Relaxed structures: TiNbW2S4Se4

The amount of Sb in TiNbW2S4Se4 was varied, by putting it in place of one Se atom (site 1 of 2) in cells of 48 and 12 atoms. In each cell the atoms and the lattice relaxed.

Sb substituting for Se (site 1 of 2) in TiNbW2S4Se4 (P-6m2), 6.25% Sb, relaxed in PBE+D3(BJ):
{"group": "P3m1", "cell": {"a": 6.585, "c": 24.383}, "sites": [["Nb", "1a", 0, 0, 0.5004], ["Nb", "3d", 0.5003, 0.0006, 0.5001], ["S", "1c", "2/3", "1/3", 0.0634], ["S", "1c", "2/3", "1/3", 0.4357], ["S", "1c", "2/3", "1/3", 0.5646], ["S", "1c", "2/3", "1/3", 0.9396], ["S", "3d", 0.1654, 0.3308, 0.0613], ["S", "3d", 0.1667, 0.3334, 0.4359], ["S", "3d", 0.1668, 0.3336, 0.5645], ["S", "3d", 0.1684, 0.3368, 0.9385], ["Sb", "1a", 0, 0, 0.1635], ["Se", "1a", 0, 0, 0.3188], ["Se", "1a", 0, 0, 0.6827], ["Se", "1a", 0, 0, 0.8203], ["Se", "3d", 0, 0.5, 0.8205], ["Se", "3d", 0.0016, 0.5008, 0.318], ["Se", "3d", 0.5, 0.0001, 0.6828], ["Se", "3d", 0.5005, 0.001, 0.1808], ["Ti", "1a", 0, 0, 0.9952], ["Ti", "3d", 0.5004, 0.0008, 0.0017], ["W", "1c", "2/3", "1/3", 0.2494], ["W", "1c", "2/3", "1/3", 0.7517], ["W", "3d", 0.1636, 0.3272, 0.2493], ["W", "3d", 0.1667, 0.3334, 0.7516]]}

Sb substituting for Se (site 1 of 2) in TiNbW2S4Se4 (P-6m2), 25% Sb, relaxed in PBE+D3(BJ):
12
Lattice="-1.6341 2.8304 0 -1.6341 -2.8304 0 0 0 24.9475" pbc="T T T"
S -1.634 -0.943 1.368
Sb 0 0 4.259
W -1.634 -0.943 6.468
Se 0 0 8.136
S -1.634 -0.943 10.994
Nb 0 0 12.572
S -1.634 -0.943 14.148
Se 0 0 17.021
W -1.634 -0.943 18.709
Se 0 0 20.396
S -1.634 -0.943 23.294
Ti 0 0 24.794
